Relaxed structures: Au2Al2Se3Te

Hydrostatic pressure was applied to Au2Al2Se3Te. The atoms and the lattice relaxed at each pressure.

Au2Al2Se3Te (C2), relaxed in LDA (GPAW):
{"group": "C2", "cell": {"a": 12.434, "b": 5.953, "c": 5.916, "beta": 117.73}, "sites": [["Al", "4c", 0.1378, 0.5029, 0.3822], ["Au", "4c", 0.1102, 0.0355, 0.7606], ["Se", "2b", 0, 0.6959, 0.5], ["Se", "4c", 0.2307, 0.7879, 0.2483], ["Te", "2a", 0, 0.2457, 0]]}

Au2Al2Se3Te (C2), relaxed in r2SCAN+D3(BJ) (our DFT code):
{"group": "C2", "cell": {"a": 12.536, "b": 6.008, "c": 6.029, "beta": 117.85}, "sites": [["Al", "4c", 0.1362, 0.5022, 0.3828], ["Au", "4c", 0.109, 0.0386, 0.7552], ["Se", "2b", 0, 0.6944, 0.5], ["Se", "4c", 0.2317, 0.7842, 0.2598], ["Te", "2a", 0, 0.2499, 0]]}

Au2Al2Se3Te (C2), at 2 GPa, relaxed in r2SCAN (our DFT code):
{"group": "C2", "cell": {"a": 12.435, "b": 5.998, "c": 5.984, "beta": 117.97}, "sites": [["Al", "4c", 0.1367, 0.5023, 0.3808], ["Au", "4c", 0.1113, 0.0364, 0.7522], ["Se", "2b", 0, 0.6926, 0.5], ["Se", "4c", 0.2297, 0.7885, 0.2557], ["Te", "2a", 0, 0.2472, 0]]}

Au2Al2Se3Te (C2), at 2 GPa, relaxed in PBEsol (our DFT code) (doubtful: it relaxed to a cell whose proportions differ from the given one's by over 8%):
{"group": "C2", "cell": {"a": 11.448, "b": 6.126, "c": 5.901, "beta": 117.24}, "sites": [["Al", "4c", 0.1506, 0.5, 0.3603], ["Au", "4c", 0.1284, 0.0154, 0.7252], ["Se", "2b", 0, 0.6855, 0.5], ["Se", "4c", 0.2231, 0.8219, 0.2301], ["Te", "2a", 0, 0.2342, 0]]}

Au2Al2Se3Te (C2), at 4 GPa, relaxed in r2SCAN (our DFT code):
{"group": "C2", "cell": {"a": 11.558, "b": 6.147, "c": 5.919, "beta": 118.07}, "sites": [["Al", "4c", 0.1463, 0.5028, 0.3627], ["Au", "4c", 0.1298, 0.0148, 0.7229], ["Se", "2b", 0, 0.6844, 0.5], ["Se", "4c", 0.2226, 0.8165, 0.2373], ["Te", "2a", 0, 0.2417, 0]]}

Au2Al2Se3Te (C2), at 4 GPa, relaxed in PBEsol (our DFT code):
{"group": "C2", "cell": {"a": 11.254, "b": 6.112, "c": 5.844, "beta": 117.59}, "sites": [["Al", "4c", 0.1528, 0.4995, 0.3616], ["Au", "4c", 0.1293, 0.0158, 0.7266], ["Se", "2b", 0, 0.683, 0.5], ["Se", "4c", 0.2199, 0.8239, 0.2237], ["Te", "2a", 0, 0.233, 0]]}

Au2Al2Se3Te (C2), at 6 GPa, relaxed in r2SCAN (our DFT code):
{"group": "C2", "cell": {"a": 11.316, "b": 6.152, "c": 5.86, "beta": 118.33}, "sites": [["Al", "4c", 0.1492, 0.5021, 0.3632], ["Au", "4c", 0.1314, 0.0144, 0.7245], ["Se", "2b", 0, 0.6825, 0.5], ["Se", "4c", 0.2195, 0.8193, 0.2302], ["Te", "2a", 0, 0.24, 0]]}

Au2Al2Se3Te (C2), at 6 GPa, relaxed in PBEsol (our DFT code):
{"group": "C2", "cell": {"a": 11.088, "b": 6.102, "c": 5.802, "beta": 117.97}, "sites": [["Al", "4c", 0.1545, 0.4991, 0.3634], ["Au", "4c", 0.13, 0.0163, 0.7277], ["Se", "2b", 0, 0.6811, 0.5], ["Se", "4c", 0.2168, 0.825, 0.2183], ["Te", "2a", 0, 0.2325, 0]]}

Au2Al2Se3Te (C2), at 6 GPa, relaxed in LDA (GPAW):
{"group": "C2", "cell": {"a": 10.993, "b": 6.075, "c": 5.75, "beta": 117.65}, "sites": [["Al", "4c", 0.1552, 0.4987, 0.3624], ["Au", "4c", 0.1288, 0.0164, 0.7318], ["Se", "2b", 0, 0.6794, 0.5], ["Se", "4c", 0.2171, 0.8259, 0.2191], ["Te", "2a", 0, 0.2327, 0]]}

Au2Al2Se3Te (C2), at 6 GPa, relaxed in r2SCAN+D3(BJ) (our DFT code):
{"group": "C2", "cell": {"a": 11.187, "b": 6.147, "c": 5.826, "beta": 118.51}, "sites": [["Al", "4c", 0.1506, 0.5017, 0.3639], ["Au", "4c", 0.132, 0.0146, 0.7261], ["Se", "2b", 0, 0.6814, 0.5], ["Se", "4c", 0.2176, 0.8204, 0.2265], ["Te", "2a", 0, 0.2393, 0]]}
